Relaxed structures: Mo3S4Te2

Sheets with different numbers of layers were taken from layered Mo3S4Te2, stacked as in the bulk. Each sheet stands free in vacuum, and its atoms and in-plane lattice relaxed.

A sheet of Mo3S4Te2 (Cm), 1 layer, relaxed in PBE+D3(BJ) (VASP):
9
Lattice="8.5845 -0.0011 0 -0.6219 3.2089 0 0 0 16.5386" pbc="T T F"
S 6.117 2.85 6.497
S 3.661 0.71 6.62
S 0.624 1.786 6.6
Mo 5.557 1.077 8.057
Mo 2.448 2.139 8.137
Mo 7.921 3.2 8.064
S 6.12 2.851 9.585
Te 3.764 0.729 10.049
Te 0.53 1.768 10.029

A sheet of Mo3S4Te2 (Cm), 2 layers, relaxed in PBE+D3(BJ) (VASP):
18
Lattice="8.5842 -0.0009 0 -0.6218 3.2084 0 0 0 22.8695" pbc="T T F"
S 6.111 2.849 6.481
S 3.666 0.71 6.591
S 0.614 1.783 6.573
Mo 5.556 1.077 8.04
Mo 7.916 3.198 8.042
Mo 2.443 2.138 8.1
S 6.118 2.85 9.575
Te 3.75 0.727 10.011
Te 0.533 1.768 9.997
S 5.626 1.09 12.846
S 0.091 0.018 12.97
S 2.517 2.152 12.974
Mo 7.407 1.435 14.439
Mo 4.424 2.522 14.398
Mo 1.924 0.373 14.488
S 5.595 1.084 15.936
Te 0.02 0.004 16.4
Te 2.628 2.174 16.391
